Crystal record: NiAg9 (P-6m2)

This crystal was modelled from NiCu9 (P-6m2; itself made from Cu by substitution) by replacing Cu by Ag.

How was it computed?
VASP relaxed the cell in r2SCAN, with PBE PAW potentials (Ni, Ag), a 500 eV cutoff, Gaussian smearing of 0.1 eV. A copy was also relaxed with PBEsol (VASP) and the machine-learned potential MACE-MPA-0.

Computing times, on virtual CPUs of a shared Intel Xeon server
Method | k-points | One run
r2SCAN (VASP) | 14×14×2 | not given
r2SCAN (GPAW) | 14×14×2 | 22 min on 8 CPUs
PBEsol (VASP) | 14×14×2 | not given
LAK (VASP) | 14×14×2 | not given
MACE-MPA-0 | n/a | under 1 s on 1 CPU
One run is the wall time to compute the 10-atom cell from scratch, at fixed geometry with those k-points, plus any analysis of its bands, orbitals and charges, which differs between methods.

r2SCAN tends to overstate a metal's moments. The density of states is a broadened average over interpolated bands, and can be 20% or more from the value at the Fermi level itself. The spins were started parallel, and another order may lie lower.

What does the calculation predict?
Property | r2SCAN | PBEsol | MACE-MPA-0
Formation energy (eV/atom) | 0.086 | 0.077 | 0.076
Spin moment per atom (μB) | 0.05 | 0.02 | n/a
Volume per atom (Å³) | 16.69 | 16.07 | 17.38
Bulk modulus (GPa) | n/a | n/a | 85
Density of states at E_F (states/eV per atom) | 0.40 | 0.43 | n/a

It has no band gap in r2SCAN, and the states at the Fermi level are mainly Ni d and Ag d. The force field EAM disagrees on the bulk modulus, giving 108 GPa.

What is known of its stability?
At 0 K, MACE-MPA-0 finds it unstable, with imaginary vibration in a supercell of 40 atoms (down to 79i cm⁻¹). In r2SCAN it is unstable against its elements.

Where are the atoms?
Hexagonal, P-6m2 (No. 187), with a = 2.869 Å, c = 23.416 Å
Ni 1f (2/3, 1/3, 1/2)
Ag 2i (2/3, 1/3, 0.3074), 2g (0, 0, 0.2048), 2i (2/3, 1/3, 0.1025), 1a (0, 0, 0), 2g (0, 0, 0.4103)